Crystal record: ZnHgSnGeP4 (I-4)

ZnHgSnGeP4 was modelled from Hg2SnGeAs4 (I-4) by replacing As by P, then replacing 50% of the Hg by Zn in an ordered pattern.

How was it computed?
We optimised the atoms and lattice with plane-wave HSE06 in our DFT code, keeping the symmetry. For comparison we relaxed it with r2SCAN (our DFT code) and the hybrid CAM-B3LYP+SOC (our DFT code).

Computing times, on virtual CPUs of a shared AMD EPYC server
Method | k-points | One run
HSE06 (our DFT code) | 6×6×6 | 52 s on 4 CPUs
r2SCAN (our DFT code) | 6×6×6 | 54 s on 1 CPU
SCAN (VASP) | 6×6×6 | not given
CAM-B3LYP+SOC (our DFT code) | 3×3×3 | 4.1 min on 2 CPUs
One run is the wall time to compute the 8-atom cell from scratch, at fixed geometry with those k-points, plus any analysis of its bands, orbitals and charges, which differs between methods. Semilocal runs correct the energies, forces and stresses of CAM-B3LYP+SOC (our DFT code) for a coarse k-mesh, and a single run's time leaves them out.

The formation energy's elemental references include orthorhombic P. CAM-B3LYP is a long-range-corrected hybrid that was made for molecules, and leaves out a solid's screening. CAM-B3LYP typically makes a semiconductor's gap 2.5 eV too wide.

Where are the atoms?
data_ZnHgSnGeP4
_symmetry_space_group_name_H-M 'I-4'
_symmetry_Int_Tables_number 82
_cell_length_a 5.695
_cell_length_b 5.695
_cell_length_c 11.126
_cell_angle_alpha 90
_cell_angle_beta 90
_cell_angle_gamma 90
loop_
_atom_site_label
_atom_site_fract_x
_atom_site_fract_y
_atom_site_fract_z
Ge1 0 0.5 0.25
P1 0.2429 0.2755 0.3741
Sn1 0 0 0.5
Zn1 0 0 0
Hg1 0.5 0 0.25

Zn has 4 P at 2.40 Å; Sn has 4 P at 2.52 Å; Hg has 4 P at 2.55 Å.

What does the calculation predict?
Property | HSE06 | r2SCAN | CAM-B3LYP+SOC
Band gap (eV) | 1.32 | 0.90 | 3.68
Formation energy (eV/atom) | −0.148 | −0.144 | n/a
Volume per atom (Å³) | 22.55 | 22.47 | 22.58
Harmonic-mean electron mass (m_e) | n/a | 0.073 | n/a
Harmonic-mean hole mass (m_e) | n/a | 0.16 | n/a

In HSE06 the gap is direct.

What is known of its stability?
At 0 K, HSE06 finds no imaginary vibration at the zone centre. Its HSE06 energy of mixing from Hg2SnGeP4 and Zn2SnGeP4 in the I-4 structure is −4 meV/atom.